Relaxed structures: Ti2FeH2

In Ti2FeH2, every Fe atom was replaced by Cr, Ag or Au. Each began in the structure of Ti2FeH2, and the atoms and the lattice relaxed within its symmetry.

Ti2FeH2 (I4/mmm), relaxed in LDA (VASP):
{"group": "I4/mmm", "cell": {"a": 2.861, "c": 10.902}, "sites": [["Fe", "2a", 0, 0, 0], ["H", "4d", 0, 0.5, 0.25], ["Ti", "4e", 0, 0, 0.3641]]}

Ti2FeH2 (I4/mmm), relaxed in r2SCAN+rVV10 (our DFT code):
{"group": "I4/mmm", "cell": {"a": 2.904, "c": 11.024}, "sites": [["Fe", "2a", 0, 0, 0], ["H", "4d", 0, 0.5, 0.25], ["Ti", "4e", 0, 0, 0.3632]]}

Ti2FeH2 (I4/mmm), relaxed in OFR2 (VASP):
{"group": "I4/mmm", "cell": {"a": 2.897, "c": 11.016}, "sites": [["Fe", "2a", 0, 0, 0], ["H", "4d", 0, 0.5, 0.25], ["Ti", "4e", 0, 0, 0.3636]]}

Ti2CrH2 (I4/mmm), relaxed in PBEsol (our DFT code):
{"group": "I4/mmm", "cell": {"a": 3.063, "c": 10.261}, "sites": [["Cr", "2a", 0, 0, 0], ["H", "4d", 0, 0.5, 0.25], ["Ti", "4e", 0, 0, 0.36]]}

Ti2CrH2 (I4/mmm), relaxed in LDA (VASP):
{"group": "I4/mmm", "cell": {"a": 3.023, "c": 10.237}, "sites": [["Cr", "2a", 0, 0, 0], ["H", "4d", 0, 0.5, 0.25], ["Ti", "4e", 0, 0, 0.3611]]}

Ti2CrH2 (I4/mmm), relaxed in r2SCAN+rVV10 (our DFT code):
{"group": "I4/mmm", "cell": {"a": 3.117, "c": 10.051}, "sites": [["Cr", "2a", 0, 0, 0], ["H", "4d", 0, 0.5, 0.25], ["Ti", "4e", 0, 0, 0.3577]]}

Ti2CrH2 (I4/mmm), relaxed in OFR2 (VASP):
{"group": "I4/mmm", "cell": {"a": 3.079, "c": 10.237}, "sites": [["Cr", "2a", 0, 0, 0], ["H", "4d", 0, 0.5, 0.25], ["Ti", "4e", 0, 0, 0.3599]]}

Ti2CrH2 (I4/mmm), relaxed in HSE06 (our DFT code):
{"group": "I4/mmm", "cell": {"a": 3.125, "c": 9.965}, "sites": [["Cr", "2a", 0, 0, 0], ["H", "4d", 0, 0.5, 0.25], ["Ti", "4e", 0, 0, 0.3589]]}

Ti2AgH2 (I4/mmm), relaxed in r2SCAN (our DFT code):
{"group": "I4/mmm", "cell": {"a": 2.899, "c": 13.129}, "sites": [["Ag", "2a", 0, 0, 0], ["H", "4d", 0, 0.5, 0.25], ["Ti", "4e", 0, 0, 0.342]]}

Ti2AgH2 (I4/mmm), relaxed in PBEsol (our DFT code):
{"group": "I4/mmm", "cell": {"a": 2.869, "c": 13.046}, "sites": [["Ag", "2a", 0, 0, 0], ["H", "4d", 0, 0.5, 0.25], ["Ti", "4e", 0, 0, 0.3426]]}

Ti2AgH2 (I4/mmm), relaxed in LDA (VASP):
{"group": "I4/mmm", "cell": {"a": 2.835, "c": 12.958}, "sites": [["Ag", "2a", 0, 0, 0], ["H", "4d", 0, 0.5, 0.25], ["Ti", "4e", 0, 0, 0.3431]]}

Ti2AgH2 (I4/mmm), relaxed in r2SCAN+rVV10 (our DFT code):
{"group": "I4/mmm", "cell": {"a": 2.891, "c": 13.062}, "sites": [["Ag", "2a", 0, 0, 0], ["H", "4d", 0, 0.5, 0.25], ["Ti", "4e", 0, 0, 0.3424]]}

Ti2AgH2 (I4/mmm), relaxed in OFR2 (VASP):
{"group": "I4/mmm", "cell": {"a": 2.884, "c": 13.027}, "sites": [["Ag", "2a", 0, 0, 0], ["H", "4d", 0, 0.5, 0.25], ["Ti", "4e", 0, 0, 0.3429]]}

Ti2AgH2 (I4/mmm), relaxed in HSE06 (our DFT code):
{"group": "I4/mmm", "cell": {"a": 2.867, "c": 13.389}, "sites": [["Ag", "2a", 0, 0, 0], ["H", "4d", 0, 0.5, 0.25], ["Ti", "4e", 0, 0, 0.34]]}

Ti2AuH2 (I4/mmm), relaxed in r2SCAN (our DFT code):
{"group": "I4/mmm", "cell": {"a": 2.963, "c": 12.467}, "sites": [["Au", "2a", 0, 0, 0], ["H", "4d", 0, 0.5, 0.25], ["Ti", "4e", 0, 0, 0.3459]]}

Ti2AuH2 (I4/mmm), relaxed in PBEsol (our DFT code):
{"group": "I4/mmm", "cell": {"a": 2.927, "c": 12.48}, "sites": [["Au", "2a", 0, 0, 0], ["H", "4d", 0, 0.5, 0.25], ["Ti", "4e", 0, 0, 0.3459]]}

Ti2AuH2 (I4/mmm), relaxed in LDA (VASP):
{"group": "I4/mmm", "cell": {"a": 2.893, "c": 12.458}, "sites": [["Au", "2a", 0, 0, 0], ["H", "4d", 0, 0.5, 0.25], ["Ti", "4e", 0, 0, 0.3458]]}

Ti2AuH2 (I4/mmm), relaxed in r2SCAN+rVV10 (our DFT code):
{"group": "I4/mmm", "cell": {"a": 2.953, "c": 12.431}, "sites": [["Au", "2a", 0, 0, 0], ["H", "4d", 0, 0.5, 0.25], ["Ti", "4e", 0, 0, 0.3461]]}

Ti2AuH2 (I4/mmm), relaxed in OFR2 (VASP):
{"group": "I4/mmm", "cell": {"a": 2.945, "c": 12.419}, "sites": [["Au", "2a", 0, 0, 0], ["H", "4d", 0, 0.5, 0.25], ["Ti", "4e", 0, 0, 0.3464]]}

Ti2AuH2 (I4/mmm), relaxed in HSE06 (our DFT code):
{"group": "I4/mmm", "cell": {"a": 2.905, "c": 12.813}, "sites": [["Au", "2a", 0, 0, 0], ["H", "4d", 0, 0.5, 0.25], ["Ti", "4e", 0, 0, 0.3442]]}

Ti2AgH2 (I4/mmm), held on the lattice of Ti2FeH2, relaxed in r2SCAN (our DFT code):
{"group": "I4/mmm", "cell": {"a": 2.911, "c": 11.049}, "sites": [["Ag", "2a", 0, 0, 0], ["H", "4d", 0, 0.5, 0.25], ["Ti", "4e", 0, 0, 0.3474]]}

Ti2AgH2 (I4/mmm), held on the lattice of Ti2FeH2, relaxed in PBEsol (our DFT code):
{"group": "I4/mmm", "cell": {"a": 2.889, "c": 10.983}, "sites": [["Ag", "2a", 0, 0, 0], ["H", "4d", 0, 0.5, 0.25], ["Ti", "4e", 0, 0, 0.3477]]}

Ti2AgH2 (I4/mmm), held on the lattice of Ti2FeH2, relaxed in LDA (VASP):
{"group": "I4/mmm", "cell": {"a": 2.86, "c": 10.903}, "sites": [["Ag", "2a", 0, 0, 0], ["H", "4d", 0, 0.5, 0.25], ["Ti", "4e", 0, 0, 0.348]]}

Ti2AgH2 (I4/mmm), held on the lattice of Ti2FeH2, relaxed in r2SCAN+rVV10 (our DFT code):
{"group": "I4/mmm", "cell": {"a": 2.904, "c": 11.023}, "sites": [["Ag", "2a", 0, 0, 0], ["H", "4d", 0, 0.5, 0.25], ["Ti", "4e", 0, 0, 0.3475]]}

Ti2AgH2 (I4/mmm), held on the lattice of Ti2FeH2, relaxed in OFR2 (VASP):
{"group": "I4/mmm", "cell": {"a": 2.897, "c": 11.016}, "sites": [["Ag", "2a", 0, 0, 0], ["H", "4d", 0, 0.5, 0.25], ["Ti", "4e", 0, 0, 0.3479]]}

Ti2AgH2 (I4/mmm), held on the lattice of Ti2FeH2, relaxed in HSE06 (our DFT code):
{"group": "I4/mmm", "cell": {"a": 2.898, "c": 11.009}, "sites": [["Ag", "2a", 0, 0, 0], ["H", "4d", 0, 0.5, 0.25], ["Ti", "4e", 0, 0, 0.3469]]}
